Relaxed structures: LuH2

Films of LuH2 with (110) faces were cut to different thicknesses. Each has the bulk's composition, and bare surfaces. The in-plane lattice was held at the bulk's, and all atoms relaxed.

LuH2 (Fm-3m), relaxed in PBEsol (GPAW):
{"group": "Fm-3m", "cell": {"a": 4.956}, "sites": [["H", "8c", 0.25, 0.25, 0.25], ["Lu", "4a", 0, 0, 0]]}

The (110) surface of LuH2 (Fm-3m), 3.5 Å film, relaxed in PBEsol (GPAW):
6
Lattice="3.5046 0 0 0 4.9563 0 0 0 14.7547" pbc="T T F"
H 0 1.294 6.355
H 0 3.662 6.355
Lu 1.752 2.478 6.774
Lu 0 0 7.981
H 1.752 1.184 8.4
H 1.752 3.772 8.4

The (110) surface of LuH2 (Fm-3m), 5.3 Å film, relaxed in PBEsol (GPAW):
9
Lattice="3.5046 0 0 0 4.9563 0 0 0 16.5094" pbc="T T F"
H 0 1.241 6.388
H 0 3.715 6.388
Lu 1.752 2.478 6.664
Lu 0 0 8.255
H 1.752 1.189 8.255
H 1.752 3.767 8.255
Lu 1.752 2.478 9.845
H 0 1.241 10.122
H 0 3.715 10.122

The (110) surface of LuH2 (Fm-3m), 5.3 Å film, relaxed in PBE (CP2K):
9
Lattice="3.5445 0 0 0 5.0127 0 0 0 16.5094" pbc="T T F"
H 0 1.274 6.37
H 0 3.738 6.37
Lu 1.772 2.506 6.639
Lu 0 0 8.255
H 1.772 1.21 8.255
H 1.772 3.803 8.255
Lu 1.772 2.506 9.871
H 0 1.274 10.14
H 0 3.738 10.14

The (110) surface of LuH2 (Fm-3m), 7.0 Å film, relaxed in PBEsol (GPAW):
12
Lattice="3.5046 0 0 0 4.9563 0 0 0 18.2641" pbc="T T F"
H 0 1.267 6.4
H 0 3.689 6.4
Lu 1.752 2.478 6.691
Lu 0 0 8.19
H 1.752 1.228 8.283
H 1.752 3.729 8.283
H 0 1.251 9.981
H 0 3.706 9.981
Lu 1.752 2.478 10.074
Lu 0 0 11.573
H 1.752 1.211 11.864
H 1.752 3.745 11.864

The (110) surface of LuH2 (Fm-3m), 7.0 Å film, relaxed in PBE (CP2K):
12
Lattice="3.5445 0 0 0 5.0127 0 0 0 18.2641" pbc="T T F"
H 0 1.296 6.383
H 0 3.716 6.383
Lu 1.772 2.506 6.672
Lu 0 0 8.177
H 1.772 1.241 8.269
H 1.772 3.772 8.269
H 0 1.266 9.995
H 0 3.747 9.995
Lu 1.772 2.506 10.087
Lu 0 0 11.592
H 1.772 1.21 11.881
H 1.772 3.803 11.881

The (110) surface of LuH2 (Fm-3m), 8.8 Å film, relaxed in PBEsol (GPAW):
15
Lattice="3.5046 0 0 0 4.9563 0 0 0 20.0188" pbc="T T F"
H 0 1.262 6.38
H 0 3.694 6.38
Lu 1.752 2.478 6.674
Lu 0 0 8.189
H 1.752 1.209 8.274
H 1.752 3.747 8.274
H 0 1.187 10.009
Lu 1.752 2.478 10.009
H 0 3.769 10.009
H 1.752 1.209 11.744
H 1.752 3.747 11.744
Lu 0 0 11.83
Lu 1.752 2.478 13.345
H 0 1.262 13.639
H 0 3.694 13.639
